Computed properties of Ir6GeAs (R-3m)

Ir6GeAs was built from Ru6GeSi (R-3m; itself made from Mn3Ge by substitution) by replacing Si by As, then replacing Ru by Ir.

We optimised the atoms and lattice with plane-wave PBEsol in VASP, keeping the symmetry. We then ran LAK (VASP) on the result. For comparison we relaxed it with the machine-learned potential PET-OMat-S.

Computing times, on virtual CPUs of a shared server
Method | k-points | One run
PBEsol (VASP) | 10×10×10 | 3.4 min on 2 CPUs
LAK (VASP) | 10×10×10 | 4.6 min on 4 CPUs
PET-OMat-S | n/a | under 1 s on 1 CPU
One run is the wall time to compute the 8-atom cell from scratch, at fixed geometry with those k-points, plus any analysis of its bands, orbitals and charges, which differs between methods.

A machine-learned potential finds that this structure, once disturbed, distorts and gains at least 144 meV per atom. The density of states is a broadened average over interpolated bands, and can be 20% or more from the value at the Fermi level itself.

The crystal is trigonal (R-3m). Its primitive cell in extended XYZ format, in Å:
8
Lattice="-4.3205 0 0 2.1603 -3.7417 0 2.1603 1.2472 7.2964" pbc="T T T"
As 2.16 -1.247 3.648
Ge 0 0 0
Ir -2.16 -1.247 1.285
Ir 0 0 2.887
Ir 0 -2.494 1.457
Ir 0 -2.494 4.409
Ir 2.16 -1.247 6.011
Ir 0 0 5.839

Method | Formation energy (eV/atom) | Volume per atom (Å³) | Density of states at E_F (states/eV per atom)
PBEsol | 0.317 | 14.74 | 0.81
PET-OMat-S | 0.313 | 15.27 | n/a
LAK | n/a | n/a | 0.68

It has no band gap in PBEsol, and the states at the Fermi level are mainly Ir d.

At 0 K, PET-OMat-S finds it unstable, with imaginary vibration at the zone centre (down to 35i cm⁻¹). In PBEsol it is unstable against its elements.